Crystal record: Nb4CN3 (P-6m2)

The starting structure is that of NbN (P-6m2), with 1/4 of the N replaced by C in one ordered arrangement.

The geometry is from PBE (VASP, 520 eV cutoff) under symmetry constraints. Values from the machine-learned potential PET-MAD-S 1.6 follow a separate relaxation.

Computing times, on virtual CPUs of a shared server
Method | k-points | One run
PBE (VASP) | 14×14×3 | 2.4 min on 1 CPU
TPSS (VASP) | 14×14×3 | 3 min on 4 CPUs
PET-MAD-S 1.6 | n/a | under 1 s on 1 CPU
One run is the wall time to compute the 8-atom cell from scratch, at fixed geometry with those k-points, plus any analysis of its bands, orbitals and charges, which differs between methods.

The density of states is a broadened average over interpolated bands, and can be 20% or more from the value at the Fermi level itself. The formation energy's elemental references include diamond-cubic C.

The crystal is hexagonal (P-6m2). Its primitive cell in JSON:
{"lattice_angstrom": [[2.9828, 0.0, 0.0], [-1.4914, 2.5832, 0.0], [0.0, 0.0, 11.4907]], "species": ["C", "N", "N", "N", "Nb", "Nb", "Nb", "Nb"], "fractional": [[0.0, 0.0, 0.5], [0.0, 0.0, 0.7531], [0.0, 0.0, 0.0], [0.0, 0.0, 0.2469], [0.3333, 0.6667, 0.875], [0.3333, 0.6667, 0.125], [0.3333, 0.6667, 0.3762], [0.3333, 0.6667, 0.6238]]}

At 0 K, PET-MAD-S 1.6 finds no imaginary vibration in a supercell of 32 atoms.

Formation energy (eV/atom): PBE gives −0.960, PET-MAD-S 1.6 gives −1.153
Volume per atom (Å³): PBE gives 11.07, PET-MAD-S 1.6 gives 11.12
Bulk modulus (GPa): PET-MAD-S 1.6 gives 252
Density of states at E_F (states/eV per atom): PBE gives 0.35

It has no band gap in PBE, and the states at the Fermi level are mainly Nb d.